Computed properties of In10GaSn (C2)

The starting structure is that of Au5Sn (R32), with Au replaced by In and half of the Sn replaced by Ga in one ordered arrangement.

VASP relaxed the cell in PBE, with PBE PAW potentials (Ga_d, In_d, Sn_d), a 450 eV cutoff, Gaussian smearing of 0.1 eV. A copy was also relaxed with the machine-learned potential MACE-MPA-0.

Computing times, on virtual CPUs of a shared server
Method | k-points | One run
PBE (VASP) | 7×7×4 | 3.3 min on 8 CPUs
r2SCAN (VASP) | 7×7×4 | 5.2 min on 16 CPUs
MACE-MPA-0 | n/a | under 1 s on 1 CPU
One run is the wall time to compute the 12-atom cell from scratch, at fixed geometry with those k-points, plus any analysis of its bands, orbitals and charges, which differs between methods.

The density of states is a broadened average over interpolated bands, and can be 20% or more from the value at the Fermi level itself.

data_In10GaSn
_symmetry_space_group_name_H-M 'C2'
_symmetry_Int_Tables_number 5
_cell_length_a 11.541
_cell_length_b 5.757
_cell_length_c 10.249
_cell_angle_alpha 90
_cell_angle_beta 107.61
_cell_angle_gamma 90
loop_
_atom_site_label
_atom_site_fract_x
_atom_site_fract_y
_atom_site_fract_z
Ga1 0 0.9976 0
In1 0.4981 0.4956 0.328
In2 0.2456 0.8428 0.2457
In3 0.2507 0.3411 0.418
In4 0.2523 0.3324 0.0807
In5 0.0018 0.4919 0.1629
Sn1 0 0.4948 0.5

Method | Formation energy (eV/atom) | Volume per atom (Å³) | Bulk modulus (GPa) | Density of states within 0.4 eV of E_F (states/eV per atom)
PBE | 0.021 | 27.04 | n/a | 0.47
MACE-MPA-0 | 0.016 | 26.70 | 34 | n/a

It has no band gap in PBE, and the states at the Fermi level are mainly In p and In s.

At 0 K, MACE-MPA-0 finds no imaginary vibration in a supercell of 48 atoms. In PBE it is unstable against its elements.